Computed properties of Ba2BiPbS6 (P4/mmm)

This crystal was built from Ba2FePbO6 (P4/mmm) by replacing O by S, then replacing Fe by Bi.

How was it computed?
The geometry is from r2SCAN (VASP, 520 eV cutoff) under symmetry constraints. Values from PBEsol (GPAW) and the machine-learned potential MACE-MPA-0 follow a separate relaxation.

Computing times, on virtual CPUs of a shared Intel Xeon server
Method | k-points | One run
r2SCAN (VASP) | 6×6×3 | not given
PBEsol (GPAW) | 6×6×3 | 2.3 min on 2 CPUs
SCAN+rVV10 (VASP) | 6×6×3 | not given
SCAN (VASP) | 6×6×3 | not given
MACE-MPA-0 | n/a | under 1 s on 1 CPU
One run is the wall time to compute the 10-atom cell from scratch, at fixed geometry with those k-points, plus any analysis of its bands, orbitals and charges, which differs between methods.

A machine-learned potential finds that this structure, once disturbed, distorts and gains at least 178 meV per atom. The formation energy's elemental references include the S8 molecule. Optical values are for the mean permittivity over polarisations, from direct transitions, broadened by 0.1 eV or more, and lack excitons, local fields and phonons. They have a k-mesh of their own (10×10×4), which can leave them a few per cent off. Free electrons have Gaussian fillings of 0.2 eV here, and an assumed damping of 0.1 eV. In tests on known metals, the reflectance of orange or red light was typically 5 points off, but up to 30 in coloured ones such as copper and gold. In tests on known crystals, the index and extinction at 193 nm were typically 0.1 off, and at times 0.6. The density of states is a broadened average over interpolated bands, and can be 20% or more from the value at the Fermi level itself.

Where are the atoms?
Tetragonal, P4/mmm (No. 123), with a = 5.205 Å, c = 10.439 Å
S 2e (0, 1/2, 1/2), 2f (0, 1/2, 0), 2h (1/2, 1/2, 0.2497)
Bi 1d (1/2, 1/2, 1/2)
Ba 2g (0, 0, 0.2450)
Pb 1c (1/2, 1/2, 0)

What does the calculation predict?
Property | Method and value
Formation energy (eV/atom) | r2SCAN gives −0.956, PBEsol gives −0.811, MACE-MPA-0 gives −0.780
Volume per atom (Å³) | r2SCAN gives 28.28, PBEsol gives 27.60, MACE-MPA-0 gives 29.22
Reflectance at 589 nm (%) | r2SCAN gives 20.9, PBEsol gives 23.9
Refractive index at 589 nm | r2SCAN gives 2.20, PBEsol gives 2.45
Extinction coefficient at 193 nm | r2SCAN gives 1.68, PBEsol gives 1.40
Density of states at E_F (states/eV per atom) | r2SCAN gives 0.46, PBEsol gives 0.46

It has no band gap in r2SCAN, and the states at the Fermi level are mainly S p. Local-orbital BLYP in the program SIESTA disagrees on the density of states at E_F, giving 0.80 states/eV per atom.

What is known of its stability?
At 0 K, MACE-MPA-0 finds it unstable, with imaginary vibration at the zone centre (down to 83i cm⁻¹).